Relaxed structures: TiWO5

Shear strain was applied to TiWO5 between [100] and [010]. The strain is the decrease of the right angle between them, in hundredths of a radian. Indices refer to the conventional cell of the ordered crystal (Amm2). Only the atoms relaxed in the strained cells.

TiWO5 (Amm2), +2.25% shear strain between [100] and [010], relaxed in PBEsol (VASP):
{"group": "C2", "cell": {"a": 3.801, "b": 12.673, "c": 3.761, "beta": 91.29}, "sites": [["O", "2a", 0, 0.1918, 0], ["O", "2a", 0, 0.493, 0], ["O", "2a", 0, 0.8276, 0], ["O", "2b", 0, 0.3464, 0.5], ["O", "2b", 0, 0.6467, 0.5], ["Ti", "2a", 0, 0.6447, 0], ["W", "2a", 0, 0.3497, 0]]}

TiWO5 (Amm2), +4.5% shear strain between [100] and [010], relaxed in PBEsol (VASP):
{"group": "C2", "cell": {"a": 3.802, "b": 12.673, "c": 3.761, "beta": 92.58}, "sites": [["O", "2a", 0, 0.3275, 0], ["O", "2a", 0, 0.6919, 0], ["O", "2a", 0, 0.993, 0], ["O", "2b", 0, 0.1465, 0.5], ["O", "2b", 0, 0.8466, 0.5], ["Ti", "2a", 0, 0.1448, 0], ["W", "2a", 0, 0.8498, 0]]}

TiWO5 (Amm2), +6.75% shear strain between [100] and [010], relaxed in PBEsol (VASP):
{"group": "C2", "cell": {"a": 3.803, "b": 12.673, "c": 3.763, "beta": 93.87}, "sites": [["O", "2a", 0, 0.192, 0], ["O", "2a", 0, 0.4931, 0], ["O", "2a", 0, 0.8274, 0], ["O", "2b", 0, 0.3468, 0.5], ["O", "2b", 0, 0.6462, 0.5], ["Ti", "2a", 0, 0.6449, 0], ["W", "2a", 0, 0.3498, 0]]}
